Relaxed structures: LaGa3Al

Films of LaGa3Al with (100) faces were cut to different thicknesses. Each has the bulk's composition, and bare surfaces. The in-plane lattice was held at the bulk's, and all atoms relaxed.

The (100) surface of LaGa3Al (I4mm), 4.5 Å film, relaxed in r2SCAN:
10
Lattice="10.1408 0 0 0 4.518 0 0 0 15.2394" pbc="T T F"
Ga 2.632 0 6.319
Ga 7.409 0 6.252
Al 8.741 2.259 6.436
Ga 1.318 2.259 6.521
La 5.016 2.259 6.693
La 10.086 0 8.546
Ga 6.388 0 8.719
Al 3.671 0 8.804
Ga 7.702 2.259 8.921
Ga 2.338 2.259 8.988

The (100) surface of LaGa3Al (I4mm), 4.5 Å film, relaxed in PBEsol:
10
Lattice="10.0677 0 0 0 4.4789 0 0 0 15.2394" pbc="T T F"
Ga 2.644 0 6.322
Ga 7.316 0 6.253
Al 8.671 2.239 6.433
Ga 1.321 2.239 6.517
La 4.982 2.239 6.743
La 10.016 0 8.496
Ga 6.355 0 8.722
Al 3.637 0 8.806
Ga 7.678 2.239 8.917
Ga 2.282 2.239 8.986

The (100) surface of LaGa3Al (I4mm), 6.7 Å film, relaxed in r2SCAN:
15
Lattice="10.1408 0 0 0 4.518 0 0 0 17.4788" pbc="T T F"
Ga 7.463 0 6.346
Ga 2.562 0 6.352
Ga 1.259 2.259 6.439
Al 8.795 2.259 6.403
La 5.025 2.259 6.667
Al 3.757 0 8.739
Ga 6.274 0 8.739
La 10.094 0 8.739
Ga 2.412 2.259 8.739
Ga 7.675 2.259 8.739
La 5.025 2.259 10.811
Ga 1.259 2.259 11.04
Ga 2.562 0 11.127
Ga 7.463 0 11.133
Al 8.795 2.259 11.076

The (100) surface of LaGa3Al (I4mm), 6.7 Å film, relaxed in PBEsol:
15
Lattice="10.0677 0 0 0 4.4789 0 0 0 17.4788" pbc="T T F"
Ga 2.568 0 6.361
Ga 7.382 0 6.359
Ga 1.254 2.239 6.446
Al 8.734 2.239 6.414
La 4.987 2.239 6.697
Al 3.73 0 8.739
Ga 6.234 0 8.739
La 10.02 0 8.739
Ga 2.386 2.239 8.739
Ga 7.62 2.239 8.739
La 4.987 2.239 10.782
Ga 1.254 2.239 11.033
Ga 2.568 0 11.118
Ga 7.382 0 11.12
Al 8.734 2.239 11.065

The (100) surface of LaGa3Al (I4mm), 9.0 Å film, relaxed in r2SCAN:
20
Lattice="10.1408 0 0 0 4.518 0 0 0 19.7182" pbc="T T F"
Ga 2.567 0 6.343
Ga 7.465 0 6.348
Al 8.781 2.259 6.432
Ga 1.255 2.259 6.472
La 5.043 2.259 6.708
Al 3.764 0 8.718
Ga 6.265 0 8.73
La 10.104 0 8.722
Ga 2.471 2.259 8.75
Ga 7.588 2.259 8.74
Ga 2.517 0 10.978
Ga 7.542 0 10.968
Ga 1.194 2.259 10.988
La 5.033 2.259 10.996
Al 8.835 2.259 11
La 10.113 0 13.01
Ga 6.325 0 13.246
Al 3.71 0 13.286
Ga 2.394 2.259 13.37
Ga 7.638 2.259 13.376

The (100) surface of LaGa3Al (I4mm), 9.0 Å film, relaxed in PBEsol:
20
Lattice="10.0677 0 0 0 4.4789 0 0 0 19.7182" pbc="T T F"
Ga 2.569 0 6.361
Ga 7.385 0 6.367
Al 8.722 2.239 6.447
Ga 1.251 2.239 6.483
La 5.001 2.239 6.748
Al 3.741 0 8.73
Ga 6.223 0 8.74
La 10.029 0 8.734
Ga 7.536 2.239 8.742
Ga 2.446 2.239 8.752
Ga 2.502 0 10.976
Ga 7.48 0 10.966
Ga 1.189 2.239 10.979
La 4.995 2.239 10.984
Al 8.775 2.239 10.988
La 10.035 0 12.971
Ga 6.284 0 13.235
Al 3.688 0 13.272
Ga 2.352 2.239 13.351
Ga 7.603 2.239 13.357

The (100) surface of LaGa3Al (I4mm), 11.2 Å film, relaxed in r2SCAN:
25
Lattice="10.1408 0 0 0 4.518 0 0 0 21.9575" pbc="T T F"
Ga 2.57 0 6.317
Ga 7.455 0 6.323
Al 8.785 2.259 6.414
Ga 1.258 2.259 6.454
La 5.042 2.259 6.706
Al 3.754 0 8.712
Ga 6.264 0 8.724
La 10.106 0 8.732
Ga 2.46 2.259 8.74
Ga 7.601 2.259 8.72
Ga 2.482 0 10.979
Ga 7.576 0 10.979
Ga 1.188 2.259 10.979
La 5.049 2.259 10.979
Al 8.832 2.259 10.979
Al 3.754 0 13.246
Ga 6.264 0 13.233
La 10.106 0 13.226
Ga 2.46 2.259 13.217
Ga 7.601 2.259 13.238
La 5.042 2.259 15.251
Ga 1.258 2.259 15.503
Al 8.785 2.259 15.543
Ga 2.57 0 15.64
Ga 7.455 0 15.634

The (100) surface of LaGa3Al (I4mm), 11.2 Å film, relaxed in PBEsol:
25
Lattice="10.0677 0 0 0 4.4789 0 0 0 21.9575" pbc="T T F"
Ga 2.572 0 6.348
Ga 7.378 0 6.354
Al 8.724 2.239 6.438
Ga 1.253 2.239 6.474
La 5.001 2.239 6.76
Al 3.732 0 8.732
Ga 6.224 0 8.744
Ga 7.549 2.239 8.731
La 10.029 0 8.761
Ga 2.436 2.239 8.752
Ga 2.462 0 10.979
Ga 7.518 0 10.979
Ga 1.18 2.239 10.979
La 5.011 2.239 10.979
Al 8.776 2.239 10.979
Al 3.732 0 13.225
Ga 6.224 0 13.214
La 10.029 0 13.197
Ga 2.436 2.239 13.206
Ga 7.549 2.239 13.226
La 5.001 2.239 15.197
Ga 1.253 2.239 15.483
Al 8.724 2.239 15.52
Ga 2.572 0 15.61
Ga 7.378 0 15.604
